Relaxed structures: LaCo2P2

In LaCo2P2, the spins of the Co atoms were started parallel, alternating in sign from one plane of Co to the next, or absent. The atoms, the lattice and the sizes of the moments relaxed in each state.

LaCo2P2 (I4/mmm), spins ferromagnetic, relaxed in PBEsol (GPAW) (doubtful):
{"group": "I4/mmm", "cell": {"a": 3.735, "c": 11.088}, "sites": [["Co", "4d", 0, 0.5, 0.25], ["La", "2a", 0, 0, 0], ["P", "4e", 0, 0, 0.3546]]}

LaCo2P2 (I4/mmm), spins alternating (001) planes, relaxed in PBEsol (GPAW) (doubtful):
{"group": "I4/mmm", "cell": {"a": 3.711, "c": 11.25}, "sites": [["Co", "4d", 0, 0.5, 0.25], ["La", "2a", 0, 0, 0], ["P", "4e", 0, 0, 0.3544]]}

LaCo2P2 (I4/mmm), spins alternating (100) planes, relaxed in PBEsol (GPAW):
{"group": "I4/mmm", "cell": {"a": 3.687, "c": 11.375}, "sites": [["Co", "4d", 0, 0.5, 0.25], ["La", "2a", 0, 0, 0], ["P", "4e", 0, 0, 0.3548]]}

LaCo2P2 (I4/mmm), no spin, relaxed in PBEsol (GPAW) (doubtful):
{"group": "I4/mmm", "cell": {"a": 3.683, "c": 11.399}, "sites": [["Co", "4d", 0, 0.5, 0.25], ["La", "2a", 0, 0, 0], ["P", "4e", 0, 0, 0.3548]]}
